Relaxed structures: NbW3S4Te4

In NbW3S4Te4, one S atom in 8 (site 2 of 4) was replaced by Cl, As or Se. All runs used one cell of 24 atoms, in which the atoms and the lattice relaxed.

NbW3S4Te4 (Pm), relaxed in r2SCAN+D3(BJ):
{"group": "Pm", "cell": {"a": 5.858, "b": 3.389, "c": 13.463, "beta": 90.01}, "sites": [["Nb", "1a", 0.8101, 0, 0.2358], ["S", "1a", 0.163, 0, 0.132], ["S", "1b", 0.3403, 0.5, 0.8717], ["S", "1b", 0.6535, 0.5, 0.1213], ["S", "1b", 0.6539, 0.5, 0.3509], ["Te", "1a", 0.1617, 0, 0.3758], ["Te", "1a", 0.8421, 0, 0.6282], ["Te", "1a", 0.8446, 0, 0.9005], ["Te", "1b", 0.3421, 0.5, 0.6201], ["W", "1a", 0.186, 0, 0.763], ["W", "1b", 0.338, 0.5, 0.2365], ["W", "1b", 0.6647, 0.5, 0.7641]]}

NbW3S4Te4 (Pm), relaxed in rVV10:
{"group": "Pm", "cell": {"a": 5.946, "b": 3.443, "c": 13.571, "beta": 90.06}, "sites": [["Nb", "1a", 0.8084, 0, 0.2356], ["S", "1a", 0.1605, 0, 0.1312], ["S", "1b", 0.3422, 0.5, 0.8728], ["S", "1b", 0.6518, 0.5, 0.1204], ["S", "1b", 0.6524, 0.5, 0.3511], ["Te", "1a", 0.1598, 0, 0.377], ["Te", "1a", 0.8436, 0, 0.6272], ["Te", "1a", 0.8469, 0, 0.9023], ["Te", "1b", 0.3439, 0.5, 0.6187], ["W", "1a", 0.1884, 0, 0.7633], ["W", "1b", 0.336, 0.5, 0.2361], ["W", "1b", 0.6661, 0.5, 0.7645]]}

NbW3S4Te4 (Pm), relaxed in HSE06+D3(BJ):
{"group": "Pm", "cell": {"a": 5.738, "b": 3.318, "c": 12.853, "beta": 90.0}, "sites": [["Nb", "1a", 0.8135, 0, 0.2381], ["S", "1a", 0.1651, 0, 0.1273], ["S", "1b", 0.3373, 0.5, 0.8763], ["S", "1b", 0.6573, 0.5, 0.3593], ["S", "1b", 0.6582, 0.5, 0.1179], ["Te", "1a", 0.1638, 0, 0.3829], ["Te", "1a", 0.838, 0, 0.6188], ["Te", "1a", 0.8414, 0, 0.9054], ["Te", "1b", 0.3402, 0.5, 0.6123], ["W", "1a", 0.1812, 0, 0.7613], ["W", "1b", 0.3407, 0.5, 0.238], ["W", "1b", 0.6633, 0.5, 0.7624]]}

Cl substituting for S (site 2 of 4) in NbW3S4Te4 (Pm), 1 in 8, relaxed in r2SCAN+D3(BJ):
24
Lattice="-5.8462 3.3848 0.0162 5.8462 3.3848 -0.0162 0.0369 -3.3848 -13.5507" pbc="T T T"
Te -4.924 0.004 -12.167
Te 0.922 -0.004 -12.183
S -1.974 -1.692 -11.788
S -1.974 1.692 -11.792
W -1.066 0.002 -10.324
W -3.867 1.692 -10.332
W 1.976 1.692 -10.348
W -1.066 3.383 -10.324
Te 0.948 0 -8.513
Te 0.948 3.385 -8.513
Te -1.976 1.692 -8.399
Te 3.87 1.692 -8.419
Te -0.925 0.005 -5.116
Te -0.925 3.38 -5.116
S 2.019 1.692 -4.771
S -3.81 1.692 -4.688
Nb 1.092 0.031 -3.22
W -1.904 1.692 -3.233
W 3.9 1.692 -3.249
Nb 1.092 3.353 -3.22
S -0.937 3.387 -1.802
S 4.909 3.382 -1.819
S 2.055 1.692 -1.679
Cl 2.061 5.077 -1.594

Cl substituting for S (site 2 of 4) in NbW3S4Te4 (Pm), 1 in 8, relaxed in rVV10:
24
Lattice="-5.9337 3.4388 0.0198 5.9337 3.4388 -0.0198 0.0455 -3.4388 -13.6597" pbc="T T T"
Te -5.007 0.004 -12.289
Te 0.927 -0.004 -12.309
S -2.01 -1.719 -11.899
S -2.01 1.719 -11.903
W -1.091 0.002 -10.413
W -3.929 1.719 -10.42
W 2.002 1.719 -10.44
W -1.091 3.437 -10.413
Te 0.958 0 -8.571
Te 0.958 3.439 -8.571
Te 3.922 1.719 -8.471
Te -2.012 1.719 -8.448
Te -0.923 0.004 -5.171
Te -0.923 3.435 -5.171
S 2.061 1.719 -4.813
S -3.854 1.719 -4.722
W -1.916 1.719 -3.251
W 3.971 1.719 -3.271
Nb 1.123 0.034 -3.24
Nb 1.123 3.405 -3.24
S -0.935 3.441 -1.803
S 4.999 3.437 -1.823
S 2.099 1.719 -1.677
Cl 2.102 5.158 -1.587

Cl substituting for S (site 2 of 4) in NbW3S4Te4 (Pm), 1 in 8, relaxed in HSE06+D3(BJ):
24
Lattice="-5.7253 3.3145 0.016 5.7253 3.3145 -0.016 0.0372 -3.3145 -12.9347" pbc="T T T"
Te -4.81 0.005 -11.675
Te 0.915 -0.005 -11.691
S -1.92 -1.657 -11.309
S -1.921 1.657 -11.314
W 1.939 1.657 -9.856
W -1.022 0.003 -9.831
W -3.782 1.657 -9.84
W -1.022 3.311 -9.831
Te 0.948 -0.001 -8.003
Te 0.948 3.315 -8.003
Te -1.929 1.657 -7.913
Te 3.797 1.657 -7.934
Te -0.915 0.003 -4.977
Te -0.915 3.312 -4.977
S 1.964 1.657 -4.661
S -3.746 1.657 -4.593
Nb 1.054 0.029 -3.101
W -1.876 1.657 -3.104
W 3.811 1.657 -3.118
Nb 1.054 3.286 -3.101
S -0.926 3.318 -1.657
S 4.799 3.311 -1.673
S 1.995 1.657 -1.555
Cl 2.005 4.972 -1.499

As substituting for S (site 2 of 4) in NbW3S4Te4 (Pm), 1 in 8, relaxed in r2SCAN+D3(BJ):
24
Lattice="-5.8731 3.4015 0.0366 5.8731 3.4015 -0.0366 0.0827 -3.4015 -13.4509" pbc="T T T"
Te -4.95 -0.002 -12.076
Te 0.923 0.002 -12.113
S -1.997 -1.701 -11.707
S -1.989 1.701 -11.705
W -1.076 -0.002 -10.255
W -3.885 1.701 -10.251
W 1.983 1.701 -10.285
W -1.076 3.403 -10.255
Te 0.954 -0.001 -8.456
Te 0.954 3.403 -8.456
Te 3.891 1.701 -8.365
Te -1.979 1.701 -8.33
Te -0.896 -0.004 -5.057
Te -0.896 3.406 -5.057
S 2.104 1.701 -4.778
S -3.782 1.701 -4.712
Nb 1.207 0.012 -3.198
W -1.939 1.701 -3.167
W 3.911 1.701 -3.22
Nb 1.207 3.39 -3.198
S -0.875 3.407 -1.805
S 4.998 3.396 -1.842
S 2.103 1.701 -1.638
As 2.098 5.102 -1.485

As substituting for S (site 2 of 4) in NbW3S4Te4 (Pm), 1 in 8, relaxed in rVV10:
24
Lattice="-5.9581 3.4535 0.0527 5.9581 3.4535 -0.0527 0.1198 -3.4535 -13.5906" pbc="T T T"
Te 0.934 0.001 -12.26
Te -5.024 -0.001 -12.207
S -2.025 -1.727 -11.83
S -2.017 1.727 -11.83
W -1.091 -0.001 -10.358
W 2.018 1.727 -10.398
W -1.091 3.454 -10.358
W -3.935 1.727 -10.348
Te 0.977 -0.001 -8.531
Te 0.977 3.455 -8.531
Te -2 1.727 -8.39
Te 3.955 1.727 -8.442
Te -0.879 -0.004 -5.127
Te -0.879 3.458 -5.127
S -3.811 1.727 -4.755
S 2.161 1.727 -4.834
W 4.004 1.727 -3.26
Nb 1.254 0.008 -3.237
W -1.937 1.727 -3.194
Nb 1.254 3.446 -3.237
S 5.108 3.448 -1.874
S -0.85 3.459 -1.821
S 2.167 1.727 -1.658
As 2.168 5.18 -1.478

Se substituting for S (site 2 of 4) in NbW3S4Te4 (Pm), 1 in 8, relaxed in r2SCAN+D3(BJ):
24
Lattice="-5.8701 3.3974 0.0341 5.8701 3.3974 -0.0341 0.0774 -3.3974 -13.5377" pbc="T T T"
Te 0.918 -0.004 -12.168
Te -4.953 0.004 -12.134
S -1.989 -1.699 -11.761
S -1.989 1.699 -11.764
W -1.075 0.001 -10.307
W -3.883 1.699 -10.306
W 1.984 1.699 -10.343
W -1.075 3.396 -10.307
Te 0.955 0 -8.51
Te 0.955 3.397 -8.51
Te -1.98 1.699 -8.381
Te 3.888 1.699 -8.419
Te -0.9 -0.007 -5.106
Te -0.9 3.404 -5.106
S 2.081 1.699 -4.804
S -3.785 1.699 -4.69
W 3.924 1.699 -3.261
Nb 1.166 0.042 -3.228
W -1.88 1.699 -3.219
Nb 1.166 3.356 -3.228
S 4.982 3.384 -1.859
S -0.888 3.411 -1.825
S 2.102 1.699 -1.673
Se 2.105 5.096 -1.542

Se substituting for S (site 2 of 4) in NbW3S4Te4 (Pm), 1 in 8, relaxed in rVV10:
24
Lattice="-5.9574 3.4519 0.0442 5.9574 3.4519 -0.0442 0.101 -3.4519 -13.6524" pbc="T T T"
Te -5.032 0.004 -12.253
Te 0.925 -0.004 -12.297
S -2.021 -1.726 -11.87
S -2.021 1.726 -11.873
W -1.096 0.001 -10.396
W -3.939 1.726 -10.392
W 2.014 1.726 -10.439
W -1.096 3.45 -10.396
Te 0.971 0 -8.57
Te 0.971 3.452 -8.57
Te 3.947 1.726 -8.477
Te -2.009 1.726 -8.428
Te -0.891 -0.005 -5.166
Te -0.891 3.457 -5.166
S 2.134 1.726 -4.846
S -3.822 1.726 -4.73
Nb 1.206 0.035 -3.254
W 4.012 1.726 -3.29
Nb 1.206 3.417 -3.254
W -1.889 1.726 -3.239
S 5.085 3.442 -1.875
S -0.873 3.462 -1.831
S 2.158 1.726 -1.685
Se 2.161 5.178 -1.533

Se substituting for S (site 2 of 4) in NbW3S4Te4 (Pm), 1 in 8, relaxed in HSE06+D3(BJ):
24
Lattice="-5.7451 3.3258 0.0358 5.7451 3.3258 -0.0358 0.0831 -3.3258 -12.9302" pbc="T T T"
Te -4.82 0.007 -11.652
Te 0.925 -0.007 -11.688
S -1.924 -1.663 -11.294
S -1.923 1.663 -11.302
W 1.953 1.663 -9.864
W -1.016 0.004 -9.828
W -3.783 1.663 -9.823
W -1.016 3.322 -9.828
Te 0.966 0 -8.01
Te 3.825 1.663 -7.953
Te 0.966 3.326 -8.01
Te -1.915 1.663 -7.905
Te -0.895 -0.012 -4.963
Te -0.895 3.338 -4.963
S 2.012 1.663 -4.72
S -3.723 1.663 -4.573
Nb 1.126 0.067 -3.107
W -1.837 1.663 -3.086
W 3.799 1.663 -3.134
Nb 1.126 3.259 -3.107
S 4.863 3.3 -1.712
S -0.882 3.352 -1.676
S 2.028 1.663 -1.523
Se 2.037 4.989 -1.439
